Relaxed structures: Zn2SiO4

Films of Zn2SiO4 with (100) faces were cut to different thicknesses. Each has the bulk's composition, and bare surfaces. Indices refer to the conventional cell of the ordered crystal (I-42m). The in-plane lattice was held at the bulk's, and all atoms relaxed.

Zn2SiO4 (I-42m), relaxed in LDA (SIESTA):
{"group": "I-42m", "cell": {"a": 4.678, "c": 7.514}, "sites": [["O", "8i", 0.2063, 0.2063, 0.8805], ["Si", "2a", 0, 0, 0], ["Zn", "4d", 0, 0.5, 0.25]]}

The (100) surface of Zn2SiO4 (I-42m), 4.7 Å film, relaxed in r2SCAN (VASP):
14
Lattice="4.7355 0 0 0 7.7 0 0 0 17.2692" pbc="T T F"
O 1.322 2.963 6.455
O 3.414 4.737 6.455
Si 2.368 3.85 7.273
Zn 0.129 2.225 7.634
Zn 4.606 5.475 7.634
O 3.223 2.863 8.331
O 1.512 4.837 8.331
O 0.856 0.987 8.938
O 3.88 6.713 8.938
Zn 2.497 1.625 9.636
Zn 2.238 6.075 9.636
Si 0 0 9.996
O 3.69 0.887 10.814
O 1.046 6.813 10.814

The (100) surface of Zn2SiO4 (I-42m), 4.7 Å film, relaxed in PBEsol (Quantum ESPRESSO):
14
Lattice="4.7201 0 0 0 7.7119 0 0 0 17.2692" pbc="T T F"
O 1.316 2.961 6.441
O 3.404 4.751 6.441
Si 2.36 3.856 7.269
Zn 0.147 2.244 7.65
Zn 4.573 5.468 7.65
O 3.224 2.874 8.338
O 1.496 4.838 8.338
O 0.864 0.982 8.931
O 3.856 6.73 8.931
Zn 2.507 1.612 9.62
Zn 2.213 6.1 9.62
Si 0 0 10
O 3.676 0.895 10.828
O 1.044 6.816 10.828

The (100) surface of Zn2SiO4 (I-42m), 4.7 Å film, relaxed in LDA (SIESTA):
14
Lattice="4.6774 0 0 0 7.514 0 0 0 17.2692" pbc="T T F"
O 1.311 2.847 6.432
O 3.367 4.667 6.432
Si 2.339 3.757 7.247
Zn 0.157 2.174 7.667
Zn 4.52 5.34 7.667
O 3.225 2.832 8.351
O 1.453 4.682 8.351
O 0.886 0.925 8.918
O 3.791 6.589 8.918
Zn 2.496 1.583 9.603
Zn 2.182 5.931 9.603
Si 0 0 10.022
O 3.649 0.91 10.837
O 1.028 6.604 10.837

The (100) surface of Zn2SiO4 (I-42m), 7.1 Å film, relaxed in r2SCAN (VASP):
21
Lattice="4.7355 0 0 0 7.7 0 0 0 19.6317" pbc="T T F"
O 1.329 2.96 6.467
O 3.407 4.74 6.467
Si 2.368 3.85 7.289
Zn 0.123 2.209 7.623
Zn 4.613 5.491 7.623
O 3.239 2.869 8.347
O 1.496 4.831 8.347
O 0.942 0.935 8.871
O 3.794 6.765 8.871
Si 0 0 9.816
Zn 2.368 1.927 9.816
Zn 2.368 5.773 9.816
O 3.794 0.935 10.761
O 0.942 6.765 10.761
O 1.496 2.869 11.285
O 3.239 4.831 11.285
Zn 4.613 2.209 12.009
Zn 0.123 5.491 12.009
Si 2.368 3.85 12.343
O 3.407 2.96 13.165
O 1.329 4.74 13.165

The (100) surface of Zn2SiO4 (I-42m), 7.1 Å film, relaxed in PBEsol (Quantum ESPRESSO):
21
Lattice="4.7201 0 0 0 7.7119 0 0 0 19.6317" pbc="T T F"
O 1.32 2.963 6.452
O 3.4 4.749 6.452
Si 2.36 3.856 7.287
Zn 0.137 2.23 7.637
Zn 4.584 5.482 7.637
O 3.235 2.874 8.355
O 1.485 4.837 8.355
O 0.948 0.935 8.863
O 3.772 6.777 8.863
Si 0 0 9.816
Zn 2.36 1.928 9.816
Zn 2.36 5.784 9.816
O 3.772 0.935 10.769
O 0.948 6.777 10.769
O 1.485 2.874 11.277
O 3.235 4.837 11.277
Zn 4.584 2.23 11.995
Zn 0.137 5.482 11.995
Si 2.36 3.856 12.345
O 3.4 2.963 13.179
O 1.32 4.749 13.179

The (100) surface of Zn2SiO4 (I-42m), 7.1 Å film, relaxed in LDA (SIESTA):
21
Lattice="4.6774 0 0 0 7.514 0 0 0 19.6317" pbc="T T F"
O 1.311 2.86 6.457
O 3.366 4.654 6.457
Si 2.339 3.757 7.287
Zn 0.135 2.172 7.66
Zn 4.542 5.342 7.66
O 3.23 2.832 8.391
O 1.448 4.682 8.391
O 0.964 0.901 8.856
O 3.713 6.613 8.856
Si 0 0 9.816
Zn 2.339 1.893 9.816
Zn 2.339 5.621 9.816
O 3.713 0.901 10.776
O 0.964 6.613 10.776
O 1.448 2.832 11.24
O 3.23 4.682 11.24
Zn 4.542 2.172 11.972
Zn 0.135 5.342 11.972
Si 2.339 3.757 12.345
O 3.366 2.86 13.174
O 1.311 4.654 13.174

The (100) surface of Zn2SiO4 (I-42m), 9.4 Å film, relaxed in r2SCAN (VASP):
28
Lattice="4.7355 0 0 0 7.7 0 0 0 21.9942" pbc="T T F"
O 1.326 2.961 6.46
O 3.41 4.739 6.46
Si 2.368 3.85 7.279
Zn 0.126 2.212 7.625
Zn 4.61 5.488 7.625
O 3.235 2.865 8.336
O 1.5 4.835 8.336
O 0.941 0.934 8.873
O 3.795 6.766 8.873
Si 0 0 9.819
Zn 2.373 1.926 9.807
Zn 2.363 5.774 9.807
O 3.788 0.935 10.766
O 0.948 6.765 10.766
O 1.42 2.915 11.228
O 3.316 4.785 11.228
Zn 0.005 1.924 12.187
Si 2.368 3.85 12.176
Zn 4.73 5.776 12.187
O 3.309 2.916 13.121
O 1.427 4.784 13.121
O 0.868 0.985 13.658
O 3.868 6.715 13.658
Zn 2.494 1.638 14.37
Zn 2.242 6.062 14.37
Si 0 0 14.715
O 3.693 0.889 15.534
O 1.042 6.811 15.534

The (100) surface of Zn2SiO4 (I-42m), 9.4 Å film, relaxed in PBEsol (Quantum ESPRESSO):
28
Lattice="4.7201 0 0 0 7.7119 0 0 0 21.9942" pbc="T T F"
O 1.317 2.962 6.449
O 3.403 4.749 6.449
Si 2.36 3.856 7.28
Zn 0.141 2.231 7.641
Zn 4.58 5.481 7.641
O 3.233 2.872 8.346
O 1.487 4.84 8.346
O 0.949 0.932 8.867
O 3.771 6.78 8.867
Si 0 0 9.82
Zn 2.367 1.929 9.809
Zn 2.353 5.783 9.809
O 3.768 0.936 10.775
O 0.952 6.776 10.775
O 1.408 2.92 11.219
O 3.312 4.792 11.219
Zn 0.007 1.927 12.186
Si 2.36 3.856 12.174
Zn 4.713 5.785 12.186
O 3.309 2.924 13.127
O 1.411 4.788 13.127
O 0.873 0.984 13.648
O 3.847 6.728 13.648
Zn 2.501 1.625 14.353
Zn 2.22 6.087 14.353
Si 0 0 14.715
O 3.678 0.894 15.545
O 1.043 6.818 15.545

The (100) surface of Zn2SiO4 (I-42m), 9.4 Å film, relaxed in LDA (SIESTA):
28
Lattice="4.6774 0 0 0 7.514 0 0 0 21.9942" pbc="T T F"
O 1.308 2.859 6.467
O 3.369 4.655 6.467
Si 2.339 3.757 7.291
Zn 0.141 2.172 7.678
Zn 4.536 5.342 7.678
O 3.227 2.827 8.393
O 1.45 4.687 8.393
O 0.965 0.895 8.875
O 3.712 6.619 8.875
Si 0 0 9.837
Zn 2.354 1.884 9.82
Zn 2.323 5.63 9.82
O 3.712 0.9 10.803
O 0.965 6.613 10.803
O 1.374 2.857 11.192
O 3.304 4.657 11.192
Zn 0.016 1.873 12.175
Si 2.339 3.757 12.157
Zn 4.662 5.641 12.175
O 3.304 2.862 13.119
O 1.373 4.652 13.119
O 0.888 0.93 13.601
O 3.789 6.584 13.601
Zn 2.48 1.585 14.316
Zn 2.198 5.929 14.316
Si 0 0 14.703
O 3.647 0.898 15.528
O 1.03 6.616 15.528

The (100) surface of Zn2SiO4 (I-42m), 11.8 Å film, relaxed in r2SCAN (VASP):
35
Lattice="4.7355 0 0 0 7.7 0 0 0 24.3567" pbc="T T F"
O 1.324 2.963 6.45
O 3.411 4.737 6.45
Si 2.368 3.85 7.27
Zn 0.124 2.211 7.611
Zn 4.612 5.489 7.611
O 3.234 2.863 8.327
O 1.501 4.837 8.327
O 0.943 0.934 8.861
O 3.793 6.766 8.861
Si 0 0 9.806
Zn 2.37 1.927 9.801
Zn 2.365 5.773 9.801
O 3.791 0.94 10.753
O 0.944 6.761 10.753
O 1.421 2.916 11.229
O 3.314 4.784 11.229
Zn 0 1.923 12.178
Si 2.368 3.85 12.178
Zn 0 5.777 12.178
O 3.314 2.916 13.128
O 1.421 4.784 13.128
O 0.944 0.94 13.604
O 3.791 6.761 13.604
Si 0 0 14.551
Zn 2.365 1.927 14.556
Zn 2.37 5.773 14.556
O 3.793 0.934 15.496
O 0.943 6.766 15.496
O 1.501 2.863 16.029
O 3.234 4.837 16.029
Zn 4.612 2.211 16.745
Zn 0.124 5.489 16.745
Si 2.368 3.85 17.086
O 3.411 2.963 17.907
O 1.324 4.737 17.907

The (100) surface of Zn2SiO4 (I-42m), 11.8 Å film, relaxed in PBEsol (Quantum ESPRESSO):
35
Lattice="4.7201 0 0 0 7.7119 0 0 0 24.3567" pbc="T T F"
O 1.317 2.964 6.448
O 3.403 4.748 6.448
Si 2.36 3.856 7.279
Zn 0.139 2.234 7.64
Zn 4.581 5.478 7.64
O 3.232 2.872 8.347
O 1.488 4.84 8.347
O 0.951 0.932 8.861
O 3.769 6.78 8.861
Si 0 0 9.812
Zn 2.364 1.93 9.81
Zn 2.356 5.782 9.81
O 3.77 0.939 10.766
O 0.95 6.773 10.766
O 1.407 2.922 11.223
O 3.313 4.789 11.223
Zn 0 1.924 12.178
Si 2.36 3.856 12.178
Zn 0 5.788 12.178
O 3.313 2.922 13.134
O 1.407 4.789 13.134
O 0.95 0.939 13.59
O 3.77 6.773 13.59
Si 0 0 14.545
Zn 2.356 1.93 14.547
Zn 2.364 5.782 14.547
O 3.769 0.932 15.496
O 0.951 6.78 15.496
O 1.488 2.872 16.01
O 3.232 4.84 16.01
Zn 4.581 2.234 16.717
Zn 0.139 5.478 16.717
Si 2.36 3.856 17.077
O 3.403 2.964 17.909
O 1.317 4.748 17.909

The (100) surface of Zn2SiO4 (I-42m), 11.8 Å film, relaxed in LDA (SIESTA):
35
Lattice="4.6774 0 0 0 7.514 0 0 0 24.3567" pbc="T T F"
O 1.307 2.862 6.479
O 3.37 4.652 6.479
Si 2.339 3.757 7.304
Zn 0.139 2.173 7.689
Zn 4.539 5.341 7.689
O 3.225 2.827 8.407
O 1.452 4.687 8.407
O 0.967 0.896 8.882
O 3.711 6.618 8.882
Si 0 0 9.842
Zn 2.349 1.887 9.834
Zn 2.329 5.627 9.834
O 3.715 0.904 10.805
O 0.963 6.61 10.805
O 1.373 2.863 11.21
O 3.305 4.651 11.21
Zn 0 1.88 12.178
Si 2.339 3.757 12.178
Zn 0 5.634 12.178
O 3.305 2.863 13.147
O 1.373 4.651 13.147
O 0.963 0.904 13.551
O 3.715 6.61 13.551
Si 0 0 14.515
Zn 2.329 1.887 14.522
Zn 2.349 5.627 14.522
O 3.711 0.896 15.474
O 0.967 6.618 15.474
O 1.452 2.827 15.95
O 3.225 4.687 15.95
Zn 4.539 2.173 16.668
Zn 0.139 5.341 16.668
Si 2.339 3.757 17.053
O 3.37 2.862 17.878
O 1.307 4.652 17.878
